Relaxed structures: Ge7Si

In Ge7Si, every Si atom was replaced by C or Sn. Each began in the structure of Ge7Si, and the atoms and the lattice relaxed within its symmetry.

Ge7Si (Pmn21), relaxed in LDA (CP2K):
{"group": "Pmn2_1", "cell": {"a": 3.922, "b": 12.934, "c": 6.773}, "sites": [["Ge", "2a", 0, 0.0949, 0.8301], ["Ge", "2a", 0, 0.1564, 0.1675], ["Ge", "2a", 0, 0.3437, 0.1673], ["Ge", "2a", 0, 0.4053, 0.8328], ["Ge", "2a", 0, 0.593, 0.8334], ["Ge", "2a", 0, 0.6593, 0.1662], ["Ge", "2a", 0, 0.9068, 0.8364], ["Si", "2a", 0, 0.8444, 0.1663]]}

Ge7C (Pmn21), relaxed in PBEsol (our DFT code):
{"group": "Pmn2_1", "cell": {"a": 3.812, "b": 12.579, "c": 6.59}, "sites": [["C", "2a", 0, 0.851, 0.1574], ["Ge", "2a", 0, 0.1028, 0.8014], ["Ge", "2a", 0, 0.1544, 0.1693], ["Ge", "2a", 0, 0.3437, 0.1748], ["Ge", "2a", 0, 0.3924, 0.8304], ["Ge", "2a", 0, 0.5866, 0.8419], ["Ge", "2a", 0, 0.687, 0.161], ["Ge", "2a", 0, 0.9071, 0.8639]]}

Ge7C (Pmn21), relaxed in LDA (CP2K):
{"group": "Pmn2_1", "cell": {"a": 3.759, "b": 12.403, "c": 6.491}, "sites": [["C", "2a", 0, 0.8501, 0.1573], ["Ge", "2a", 0, 0.1024, 0.8047], ["Ge", "2a", 0, 0.1555, 0.1717], ["Ge", "2a", 0, 0.3443, 0.1733], ["Ge", "2a", 0, 0.3925, 0.8293], ["Ge", "2a", 0, 0.587, 0.8394], ["Ge", "2a", 0, 0.6855, 0.1608], ["Ge", "2a", 0, 0.9071, 0.8634]]}

Ge7Sn (Pmn21), relaxed in r2SCAN (our DFT code):
{"group": "Pmn2_1", "cell": {"a": 4.084, "b": 13.468, "c": 7.075}, "sites": [["Ge", "2a", 0, 0.0869, 0.845], ["Ge", "2a", 0, 0.1566, 0.1637], ["Ge", "2a", 0, 0.3436, 0.1637], ["Ge", "2a", 0, 0.4117, 0.8335], ["Ge", "2a", 0, 0.5959, 0.8318], ["Ge", "2a", 0, 0.6458, 0.1683], ["Ge", "2a", 0, 0.9045, 0.8238], ["Sn", "2a", 0, 0.8399, 0.1702]]}

Ge7Sn (Pmn21), relaxed in PBEsol (our DFT code):
{"group": "Pmn2_1", "cell": {"a": 4.083, "b": 13.44, "c": 7.066}, "sites": [["Ge", "2a", 0, 0.0863, 0.8449], ["Ge", "2a", 0, 0.1568, 0.1633], ["Ge", "2a", 0, 0.3437, 0.1633], ["Ge", "2a", 0, 0.412, 0.8336], ["Ge", "2a", 0, 0.5964, 0.8317], ["Ge", "2a", 0, 0.6455, 0.1687], ["Ge", "2a", 0, 0.9037, 0.8238], ["Sn", "2a", 0, 0.8398, 0.1708]]}

Ge7Sn (Pmn21), relaxed in LDA (CP2K):
{"group": "Pmn2_1", "cell": {"a": 4.021, "b": 13.248, "c": 6.96}, "sites": [["Ge", "2a", 0, 0.0872, 0.8445], ["Ge", "2a", 0, 0.1567, 0.1638], ["Ge", "2a", 0, 0.3437, 0.1637], ["Ge", "2a", 0, 0.4116, 0.8336], ["Ge", "2a", 0, 0.5959, 0.8318], ["Ge", "2a", 0, 0.6461, 0.1684], ["Ge", "2a", 0, 0.9044, 0.8241], ["Sn", "2a", 0, 0.84, 0.1702]]}
